Relaxed structures: TlSbO4

Films of TlSbO4 with (100) faces were cut to different thicknesses. Each has the bulk's composition, and bare surfaces. Indices refer to the conventional cell of the ordered crystal (Cmmm). The in-plane lattice was held at the bulk's, and all atoms relaxed.

TlSbO4 (Cmmm), relaxed in PBEsol (Quantum ESPRESSO):
{"group": "Cmmm", "cell": {"a": 6.853, "b": 7.217, "c": 3.237}, "sites": [["O", "4h", 0.213, 0, 0.5], ["O", "4i", 0, 0.3234, 0], ["Sb", "2c", 0, 0.5, 0.5], ["Tl", "2a", 0, 0, 0]]}

The (100) surface of TlSbO4 (Cmmm), 3.4 Å film, relaxed in PBEsol (Quantum ESPRESSO):
6
Lattice="3.237 0 0 0 7.2173 0 0 0 15.9211" pbc="T T F"
O 1.619 3.609 6.619
Sb 1.619 0 7.961
O 0 1.241 7.961
Tl 0 3.609 7.961
O 0 5.977 7.961
O 1.619 3.609 9.302

The (100) surface of TlSbO4 (Cmmm), 3.4 Å film, relaxed in r2SCAN (VASP):
6
Lattice="3.2153 0 0 0 7.2113 0 0 0 15.9211" pbc="T T F"
O 1.608 3.606 6.608
Sb 1.608 0 7.961
O 0 1.227 7.961
Tl 0 3.606 7.961
O 0 5.984 7.961
O 1.608 3.606 9.313

The (100) surface of TlSbO4 (Cmmm), 6.9 Å film, relaxed in PBEsol (Quantum ESPRESSO):
12
Lattice="3.237 0 0 0 7.2173 0 0 0 19.3472" pbc="T T F"
O 1.619 3.609 6.2
Tl 0 3.609 7.467
O 0 1.241 7.938
O 0 5.977 7.938
Sb 1.619 0 8.313
O 1.619 3.609 9.132
O 1.619 0 10.215
Sb 1.619 3.609 11.034
O 0 2.368 11.409
O 0 4.849 11.409
Tl 0 0 11.881
O 1.619 0 13.148

The (100) surface of TlSbO4 (Cmmm), 6.9 Å film, relaxed in r2SCAN (VASP):
12
Lattice="3.2153 0 0 0 7.2113 0 0 0 19.3472" pbc="T T F"
O 1.608 3.606 6.163
Tl 0 3.606 7.439
O 0 1.231 7.955
O 0 5.98 7.955
Sb 1.608 0 8.324
O 1.608 3.606 9.139
O 1.608 0 10.208
Sb 1.608 3.606 11.023
O 0 2.374 11.393
O 0 4.837 11.393
Tl 0 0 11.908
O 1.608 0 13.185

The (100) surface of TlSbO4 (Cmmm), 10.3 Å film, relaxed in PBEsol (Quantum ESPRESSO):
18
Lattice="3.237 0 0 0 7.2173 0 0 0 22.7733" pbc="T T F"
O 1.619 3.609 6.554
O 0 1.233 7.674
O 0 5.985 7.674
Tl 0 3.609 7.857
Sb 1.619 0 7.96
O 1.619 3.609 9.422
O 1.619 0 9.888
Tl 0 0 11.387
O 0 2.301 11.387
Sb 1.619 3.609 11.387
O 0 4.916 11.387
O 1.619 0 12.886
O 1.619 3.609 13.351
Sb 1.619 0 14.813
Tl 0 3.609 14.917
O 0 1.233 15.099
O 0 5.985 15.099
O 1.619 3.609 16.219

The (100) surface of TlSbO4 (Cmmm), 13.7 Å film, relaxed in PBEsol (Quantum ESPRESSO):
24
Lattice="3.237 0 0 0 7.2173 0 0 0 26.1995" pbc="T T F"
O 1.619 3.609 6.387
Tl 0 3.609 7.679
O 0 1.231 7.803
O 0 5.986 7.803
Sb 1.619 0 8.118
O 1.619 3.609 9.268
O 1.619 0 10.034
Sb 1.619 3.609 11.22
O 0 2.32 11.292
O 0 4.898 11.292
Tl 0 0 11.563
O 1.619 0 12.985
O 1.619 3.609 13.214
Tl 0 3.609 14.636
O 0 1.289 14.907
O 0 5.928 14.907
Sb 1.619 0 14.979
O 1.619 3.609 16.166
O 1.619 0 16.932
Sb 1.619 3.609 18.081
O 0 2.377 18.397
O 0 4.84 18.397
Tl 0 0 18.521
O 1.619 0 19.813

The (100) surface of TlSbO4 (Cmmm), 13.7 Å film, relaxed in r2SCAN (VASP):
24
Lattice="3.2153 0 0 0 7.2113 0 0 0 26.1995" pbc="T T F"
O 1.608 3.606 6.364
Tl 0 3.606 7.666
O 0 1.222 7.83
O 0 5.989 7.83
Sb 1.608 0 8.129
O 1.608 3.606 9.28
O 1.608 0 10.031
Sb 1.608 3.606 11.214
O 0 2.326 11.291
O 0 4.885 11.291
Tl 0 0 11.572
O 1.608 0 13.006
O 1.608 3.606 13.193
Tl 0 3.606 14.628
O 0 1.28 14.908
O 0 5.932 14.908
Sb 1.608 0 14.986
O 1.608 3.606 16.168
O 1.608 0 16.919
Sb 1.608 3.606 18.07
O 0 2.384 18.369
O 0 4.828 18.369
Tl 0 0 18.533
O 1.608 0 19.836
